Relaxed structures: InGaSe2

In a sheet of InGaSe2, every Se atom was replaced by S or Te. Each began in the structure of InGaSe2, and the atoms and the in-plane lattice relaxed within its symmetry.

A sheet of InGaSe2, relaxed in PBE+D3(BJ) (CP2K):
4
Lattice="3.8995 0 0 -1.9498 3.3771 0 0 0 18.1185" pbc="T T F"
Se 1.95 1.126 6.482
Ga 0 2.251 7.626
In 0 2.251 10.26
Se 1.95 1.126 11.639

A sheet of InGaS2, relaxed in PBE (GPAW):
4
Lattice="3.7686 0 0 -1.8843 3.2637 0 0 0 17.8885" pbc="T T F"
S 1.884 1.088 6.474
Ga 0 2.176 7.517
In 0 2.176 10.164
S 1.884 1.088 11.421

A sheet of InGaTe2, relaxed in PBE (GPAW):
4
Lattice="4.2398 0 0 -2.1199 3.6718 0 0 0 18.5137" pbc="T T F"
Te 2.12 1.224 6.591
Ga 0 2.448 7.826
In 0 2.448 10.468
Te 2.12 1.224 11.915

A sheet of InGaTe2, relaxed in PBE+D3(BJ) (CP2K):
4
Lattice="4.1954 0 0 -2.0977 3.6333 0 0 0 18.5137" pbc="T T F"
Te 2.098 1.211 6.574
Ga 0 2.422 7.826
In 0 2.422 10.457
Te 2.098 1.211 11.943

A sheet of InGaS2, held on the lattice of InGaSe2, relaxed in PBE (GPAW):
4
Lattice="3.9387 0 0 -1.9694 3.411 0 0 0 18.1185" pbc="T T F"
S 1.969 1.137 6.666
Ga 0 2.274 7.625
In 0 2.274 10.279
S 1.969 1.137 11.437

A sheet of InGaS2, held on the lattice of InGaSe2, relaxed in PBE+D3(BJ) (CP2K):
4
Lattice="3.8995 0 0 -1.9498 3.3771 0 0 0 18.1185" pbc="T T F"
S 1.95 1.126 6.66
Ga 0 2.251 7.623
In 0 2.251 10.267
S 1.95 1.126 11.457
